Relaxed structures: Np2Te5

A uniaxial stress strained Np2Te5 along [110]. Positive strain is tensile. The atoms and the rest of the lattice relaxed, so that the only stress is the imposed one.

Np2Te5 (P42/nmc), spin-polarized, relaxed in r2SCAN:
{"group": "P4_2/nmc", "origin": 2, "cell": {"a": 6.043, "c": 11.525}, "sites": [["Np", "4d", 0.25, 0.25, 0.1493], ["Te", "2b", 0.25, 0.75, 0.75], ["Te", "8g", 0.0067, 0.75, 0.1015]]}

Np2Te5 (P42/nmc), +0.5% uniaxial strain along [110], spin-polarized, relaxed in PBEsol:
{"group": "Ccce", "origin": 2, "cell": {"a": 8.365, "b": 8.433, "c": 10.965}, "sites": [["Np", "8h", 0.25, 0, 0.1533], ["Te", "4b", 0, 0.25, 0.75], ["Te", "16i", 0.122, 0.1279, 0.4004]]}

Np2Te5 (P42/nmc), +0.5% uniaxial strain along [110], spin-polarized, relaxed in r2SCAN:
{"group": "Ccce", "origin": 2, "cell": {"a": 8.515, "b": 8.588, "c": 11.518}, "sites": [["Np", "8h", 0.25, 0, 0.1493], ["Te", "4b", 0, 0.25, 0.75], ["Te", "16i", 0.1214, 0.1282, 0.3986]]}

Np2Te5 (P42/nmc), +1% uniaxial strain along [110], spin-polarized, relaxed in PBEsol:
{"group": "Ccce", "origin": 2, "cell": {"a": 8.339, "b": 8.475, "c": 10.958}, "sites": [["Np", "8h", 0.25, 0, 0.1535], ["Te", "4b", 0, 0.25, 0.75], ["Te", "16i", 0.1219, 0.1279, 0.4006]]}

Np2Te5 (P42/nmc), +1% uniaxial strain along [110], spin-polarized, relaxed in r2SCAN:
{"group": "Ccce", "origin": 2, "cell": {"a": 8.485, "b": 8.63, "c": 11.51}, "sites": [["Np", "8h", 0.25, 0, 0.1495], ["Te", "4b", 0, 0.25, 0.75], ["Te", "16i", 0.1211, 0.128, 0.3987]]}

Np2Te5 (P42/nmc), +1.5% uniaxial strain along [110], spin-polarized, relaxed in PBEsol:
{"group": "Ccce", "origin": 2, "cell": {"a": 8.314, "b": 8.517, "c": 10.951}, "sites": [["Np", "8h", 0.25, 0, 0.1536], ["Te", "4b", 0, 0.25, 0.75], ["Te", "16i", 0.1218, 0.1279, 0.4007]]}

Np2Te5 (P42/nmc), +1.5% uniaxial strain along [110], spin-polarized, relaxed in r2SCAN:
{"group": "Ccce", "origin": 2, "cell": {"a": 8.456, "b": 8.673, "c": 11.502}, "sites": [["Np", "8h", 0.25, 0, 0.1496], ["Te", "4b", 0, 0.25, 0.75], ["Te", "16i", 0.1209, 0.1279, 0.3988]]}

Np2Te5 (P42/nmc), +1.5% uniaxial strain along [110], other dimensions held, spin-polarized, relaxed in PBEsol:
{"group": "Ccce", "origin": 2, "cell": {"a": 8.391, "b": 8.517, "c": 10.971}, "sites": [["Np", "8h", 0.25, 0, 0.1539], ["Te", "4b", 0, 0.25, 0.75], ["Te", "16i", 0.1218, 0.1279, 0.4007]]}

Np2Te5 (P42/nmc), +1.5% uniaxial strain along [110], other dimensions held, spin-polarized, relaxed in r2SCAN:
{"group": "Ccce", "origin": 2, "cell": {"a": 8.545, "b": 8.673, "c": 11.528}, "sites": [["Np", "8h", 0.25, 0, 0.1497], ["Te", "4b", 0, 0.25, 0.75], ["Te", "16i", 0.121, 0.1282, 0.3989]]}
